Relaxed structures: Ba2Sc2O5

In Ba2Sc2O5, one O atom in 20 (site 2 of 4) was replaced by H or N. All runs used one cell of 36 atoms, in which the atoms and the lattice relaxed.

Ba2Sc2O5 (C2/c), relaxed in HSE06:
{"group": "C2/c", "cell": {"a": 9.398, "b": 8.297, "c": 8.17, "beta": 91.96}, "sites": [["Ba", "8f", 0.2381, 0.4504, 0.3125], ["O", "4a", 0, 0, 0], ["O", "4c", 0.25, 0.25, 0], ["O", "4e", 0, 0.2839, 0.25], ["O", "8f", 0.1207, 0.3451, 0.5944], ["Sc", "8f", 0.0324, 0.2338, 0.0179]]}

Ba2Sc2O5 (C2/c), relaxed in PBEsol:
{"group": "C2/c", "cell": {"a": 9.486, "b": 8.114, "c": 8.02, "beta": 91.64}, "sites": [["Ba", "8f", 0.2428, 0.4463, 0.3139], ["O", "4a", 0, 0, 0], ["O", "4c", 0.25, 0.25, 0], ["O", "4e", 0, 0.2881, 0.25], ["O", "8f", 0.1236, 0.3463, 0.5963], ["Sc", "8f", 0.0336, 0.2385, 0.0152]]}

Ba2Sc2O5 (C2/c), relaxed in r2SCAN:
{"group": "C2/c", "cell": {"a": 9.443, "b": 8.229, "c": 8.167, "beta": 91.51}, "sites": [["Ba", "8f", 0.242, 0.4497, 0.3106], ["O", "4a", 0, 0, 0], ["O", "4c", 0.25, 0.25, 0], ["O", "4e", 0, 0.2841, 0.25], ["O", "8f", 0.1217, 0.3467, 0.5946], ["Sc", "8f", 0.0326, 0.2366, 0.0173]]}

Ba2Sc2O5 (C2/c), relaxed in r2SCAN+D3(BJ)-ATM:
{"group": "C2/c", "cell": {"a": 9.45, "b": 8.159, "c": 8.122, "beta": 91.31}, "sites": [["Ba", "8f", 0.2439, 0.449, 0.3102], ["O", "4a", 0, 0, 0], ["O", "4c", 0.25, 0.25, 0], ["O", "4e", 0, 0.285, 0.25], ["O", "8f", 0.1223, 0.3478, 0.5953], ["Sc", "8f", 0.0328, 0.2384, 0.0165]]}

H substituting for O (site 2 of 4) in Ba2Sc2O5 (C2/c), 1 in 20, spin-polarized, relaxed in HSE06:
36
Lattice="0.1109 8.6622 0.0122 8.9211 0.1335 0.1141 -4.4287 -4.406 -8.2412" pbc="T T T"
Sc 4.273 -2.312 -8.041
O 2.269 -2.23 -8.032
Sc 0.276 -1.944 -7.842
O 1.174 2.871 -7.463
Ba -1.966 4.474 -6.459
O 5.162 -2.016 -6.253
Ba 2.285 0.355 -6.273
O 4.44 1.961 -6.271
O -0.149 -2.354 -5.972
Ba -2.319 0.076 -5.874
Ba 2.177 4.533 -5.827
O 3.123 -1.041 -4.504
O -0.964 3.213 -4.514
Sc 4.324 2.411 -4.356
Sc 4.674 6.419 -4.192
H -2.214 -2.203 -4.121
O 2.302 2.195 -4.057
O 4.616 4.374 -4.086
O -0.013 0.016 -4.029
Sc -0.071 -2.029 -3.923
Sc 0.279 1.979 -3.758
O 5.567 1.177 -3.601
O 1.48 5.431 -3.611
Ba 2.426 -0.143 -2.288
Ba 6.922 4.314 -2.241
O 4.753 6.744 -2.143
O -0.558 6.406 -1.862
O 0.163 2.429 -1.844
Ba 2.318 4.035 -1.841
Ba 6.569 -0.084 -1.656
O 3.429 1.519 -0.652
Sc 4.327 6.334 -0.272
O 2.334 6.62 -0.083
Sc 0.331 6.702 -0.074
O 0 0 0
O 4.516 4.398 0.063

H substituting for O (site 2 of 4) in Ba2Sc2O5 (C2/c), 1 in 20, spin-polarized, relaxed in PBEsol:
36
Lattice="0.0849 8.374 -0.0357 9.0622 0.1003 0.0778 -4.4537 -4.2003 -8.0972" pbc="T T T"
O 2.353 -2.072 -7.942
Sc 4.378 -2.149 -7.929
Sc 0.329 -1.898 -7.745
O 1.223 2.881 -7.368
Ba -2.004 4.373 -6.428
Ba 2.303 0.41 -6.279
O 5.393 -1.839 -6.222
O 4.529 1.863 -6.235
O -0.098 -2.292 -5.874
Ba -2.233 0.202 -5.8
Ba 2.266 4.528 -5.695
O 3.18 -1.094 -4.593
O -0.987 3.146 -4.47
Sc 4.378 2.31 -4.335
Sc 4.748 -2.093 -4.201
O 4.721 4.263 -4.135
H -2.227 -2.1 -4.049
O 2.347 2.137 -4.028
O -0.028 0.011 -3.92
Sc -0.054 6.367 -3.854
Sc 0.315 1.964 -3.72
O 5.68 1.128 -3.585
O 1.513 5.368 -3.462
Ba 2.427 -0.254 -2.36
Ba 6.926 4.072 -2.255
O 4.791 6.566 -2.181
O 0.164 2.411 -1.82
Ba 2.39 3.864 -1.776
O -0.699 6.113 -1.833
Ba 6.697 -0.099 -1.627
O 3.471 1.393 -0.687
Sc 4.365 6.172 -0.311
O 2.341 6.346 -0.113
Sc 0.315 6.423 -0.126
O 0 0 0
O 4.574 4.237 0.021

H substituting for O (site 2 of 4) in Ba2Sc2O5 (C2/c), 1 in 20, spin-polarized, relaxed in r2SCAN:
36
Lattice="0.0952 8.5807 -0.0032 8.9604 0.1155 0.1171 -4.4429 -4.3416 -8.2551" pbc="T T T"
Sc 4.305 -2.258 -8.053
O 2.291 -2.172 -8.052
Sc 0.281 -1.935 -7.861
O 1.17 2.881 -7.472
Ba -1.999 4.43 -6.493
O 5.219 -1.968 -6.273
Ba 2.269 0.36 -6.305
O 4.451 1.945 -6.288
O -0.144 -2.326 -5.985
Ba -2.281 0.121 -5.911
Ba 2.221 4.537 -5.827
O 3.136 -1.057 -4.543
O -0.987 3.198 -4.528
Sc 4.332 2.374 -4.368
Sc 4.719 6.385 -4.219
H -2.221 -2.171 -4.128
O 2.306 2.177 -4.071
O 4.637 4.342 -4.112
O -0.024 0.013 -4.029
Sc -0.107 -2.031 -3.922
Sc 0.281 1.981 -3.773
O 5.6 1.156 -3.614
O 1.477 5.412 -3.598
Ba 2.392 -0.183 -2.314
Ba 6.894 4.234 -2.23
O 4.757 6.681 -2.157
O 0.161 2.41 -1.853
O -0.606 6.322 -1.869
Ba 2.344 3.995 -1.837
Ba 6.611 -0.075 -1.649
O 3.443 1.473 -0.669
Sc 4.331 6.29 -0.28
O 2.322 6.526 -0.089
Sc 0.307 6.613 -0.088
O 0 0 0
O 4.528 4.348 0.057

H substituting for O (site 2 of 4) in Ba2Sc2O5 (C2/c), 1 in 20, spin-polarized, relaxed in r2SCAN+D3(BJ)-ATM:
36
Lattice="0.0831 8.4833 -0.0149 8.9661 0.1012 0.1165 -4.4394 -4.2749 -8.2302" pbc="T T T"
Sc 4.317 -2.207 -8.031
O 2.3 -2.122 -8.036
Sc 0.285 -1.922 -7.845
O 1.178 2.874 -7.452
Ba -2.022 4.387 -6.484
O 5.242 -1.922 -6.259
Ba 2.259 0.367 -6.302
O 4.454 1.92 -6.274
O -0.137 -2.3 -5.97
Ba -2.25 0.149 -5.907
Ba 2.247 4.517 -5.809
O 3.135 -1.054 -4.55
O -1.003 3.178 -4.522
Sc 4.33 2.333 -4.357
Sc 4.649 -2.147 -4.205
H -2.22 -2.137 -4.115
O 2.305 2.155 -4.064
O 4.644 4.297 -4.112
O -0.034 0.012 -4.016
Sc -0.039 6.457 -3.924
Sc 0.28 1.976 -3.772
O 5.612 1.132 -3.607
O 1.475 5.363 -3.578
Ba 2.363 -0.208 -2.32
Ba 6.86 4.16 -2.222
O 4.747 6.61 -2.158
O 0.156 2.389 -1.854
O -0.632 6.231 -1.87
Ba 2.351 3.943 -1.826
Ba 6.632 -0.078 -1.644
O 3.432 1.435 -0.676
Sc 4.325 6.232 -0.283
O 2.31 6.432 -0.092
Sc 0.293 6.517 -0.098
O 0 0 0
O 4.525 4.292 0.051

N substituting for O (site 2 of 4) in Ba2Sc2O5 (C2/c), 1 in 20, spin-polarized, relaxed in HSE06:
36
Lattice="0.0136 8.364 0.0153 9.4921 0.0157 -0.0694 -4.5021 -4.2044 -8.0584" pbc="T T T"
O -2.129 2.073 -8.054
Sc 0.571 -1.95 -7.974
Sc -4.188 2.219 -7.907
O -3.391 -1.351 -7.264
O 1.365 2.833 -7.303
Ba 2.703 0.416 -6.604
Ba -2.016 4.591 -6.563
O 0.214 -2.41 -6.088
O 4.926 1.803 -6.084
Ba 2.439 4.566 -5.588
Ba -2.332 0.435 -5.489
O 3.693 -1.288 -4.83
O -1.002 2.813 -4.825
Sc -0.085 -1.942 -4.198
Sc 4.55 2.235 -4.19
O 0.204 0.002 -4.08
O 2.502 2.088 -4.056
N -2.251 -2.102 -4.029
O 4.8 4.174 -4.032
Sc 0.454 1.94 -3.923
Sc 5.089 6.118 -3.915
O 6.006 1.362 -3.288
O 1.31 5.463 -3.282
Ba 7.335 3.741 -2.624
Ba 2.564 -0.39 -2.525
O 0.077 2.372 -2.028
O 4.789 6.586 -2.024
Ba 7.019 -0.416 -1.55
Ba 2.301 3.76 -1.508
O 3.638 1.342 -0.81
O 8.394 5.527 -0.849
Sc 9.191 1.956 -0.205
O 7.133 2.103 -0.059
Sc 4.433 6.125 -0.138
O 0 0 0
O 4.753 4.19 -0.027

N substituting for O (site 2 of 4) in Ba2Sc2O5 (C2/c), 1 in 20, spin-polarized, relaxed in PBEsol:
36
Lattice="0.0065 8.1855 0.0158 9.5494 0.0072 -0.0263 -4.5622 -4.1115 -7.9319" pbc="T T T"
Sc 0.551 -1.945 -7.866
O -2.187 2.023 -7.922
Sc -4.241 2.135 -7.783
O -3.422 -1.287 -7.16
O 1.372 2.768 -7.127
Ba 2.647 0.424 -6.466
Ba -2.111 4.529 -6.468
O 0.19 -2.405 -5.994
O 4.932 1.729 -5.927
Ba 2.48 4.502 -5.472
Ba -2.344 0.43 -5.389
O -1.067 2.756 -4.784
O 3.692 -1.259 -4.729
Sc -0.14 -1.939 -4.115
N -2.281 -2.056 -3.966
O 0.179 0 -4.033
O 2.497 2.041 -3.971
Sc 4.551 2.146 -4.044
Sc 0.443 1.935 -3.898
O 4.815 4.082 -3.909
Sc 5.134 6.021 -3.827
O 6.061 1.325 -3.159
O 1.302 5.34 -3.213
Ba 7.338 3.651 -2.554
Ba 2.513 -0.421 -2.471
O 0.062 2.352 -2.015
O 4.803 6.486 -1.948
Ba 7.105 -0.448 -1.475
Ba 2.347 3.657 -1.476
O 3.622 1.313 -0.815
O 8.416 5.368 -0.783
Sc 9.235 1.946 -0.16
Sc 4.443 6.026 -0.076
O 0 0 0
O 7.18 2.058 -0.02
O 4.778 4.096 -0.005

N substituting for O (site 2 of 4) in Ba2Sc2O5 (C2/c), 1 in 20, spin-polarized, relaxed in r2SCAN:
36
Lattice="0.0092 8.3056 0.0136 9.5194 0.0105 -0.0275 -4.5486 -4.1709 -8.0769" pbc="T T T"
O -2.176 2.055 -8.061
Sc 0.54 -1.954 -7.984
Sc -4.237 2.185 -7.922
O -3.424 -1.313 -7.29
O 1.346 2.821 -7.284
Ba 2.646 0.411 -6.569
Ba -2.087 4.565 -6.564
O 0.194 -2.402 -6.095
O 4.913 1.792 -6.052
Ba 2.462 4.539 -5.596
Ba -2.339 0.425 -5.519
O 3.684 -1.276 -4.812
O -1.042 2.809 -4.84
Sc -0.112 -1.948 -4.201
Sc 4.546 2.197 -4.151
O 0.18 0.003 -4.105
N -2.274 -2.085 -4.038
O 2.49 2.073 -4.045
O 4.8 4.142 -3.986
Sc 0.434 1.948 -3.94
Sc 5.092 6.093 -3.89
O 6.022 1.337 -3.251
O 1.296 5.421 -3.279
Ba 7.319 3.72 -2.572
Ba 2.519 -0.393 -2.495
O 0.067 2.353 -2.039
O 4.786 6.548 -1.996
Ba 7.067 -0.419 -1.527
Ba 2.334 3.734 -1.522
O 3.634 1.324 -0.806
O 8.404 5.459 -0.801
Sc 9.217 1.96 -0.169
Sc 4.44 6.099 -0.107
O 0 0 0
O 7.156 2.09 -0.03
O 4.764 4.158 -0.007

N substituting for O (site 2 of 4) in Ba2Sc2O5 (C2/c), 1 in 20, spin-polarized, relaxed in r2SCAN+D3(BJ)-ATM:
36
Lattice="0.0095 8.2585 0.014 9.5285 0.0106 -0.0067 -4.5702 -4.1479 -8.0241" pbc="T T T"
O -2.196 2.043 -8.005
Sc 0.526 -1.953 -7.933
Sc -4.256 2.162 -7.877
O -3.439 -1.306 -7.229
O 1.337 2.804 -7.21
Ba 2.622 0.413 -6.509
Ba -2.116 4.542 -6.519
O 0.178 -2.401 -6.05
O 4.905 1.772 -5.991
Ba -2.341 0.426 -5.482
Ba 2.467 4.52 -5.547
O 3.674 -1.268 -4.775
O -1.06 2.791 -4.819
Sc -0.126 -1.946 -4.161
O 0.174 0.004 -4.078
Sc 4.539 2.173 -4.094
N -2.285 -2.074 -4.012
O 2.484 2.061 -4.008
Sc 0.429 1.948 -3.923
O 4.794 4.117 -3.938
Sc 5.093 6.067 -3.856
O 6.028 1.33 -3.198
O 1.294 5.389 -3.242
Ba 2.501 -0.399 -2.469
Ba 7.309 3.695 -2.535
O 0.063 2.349 -2.026
O 4.79 6.522 -1.967
Ba 7.084 -0.421 -1.498
Ba 2.346 3.708 -1.508
O 3.631 1.317 -0.807
O 8.406 5.427 -0.787
Sc 9.224 1.959 -0.14
Sc 4.442 6.074 -0.084
O 0 0 0
O 7.164 2.078 -0.012
O 4.769 4.135 0.004
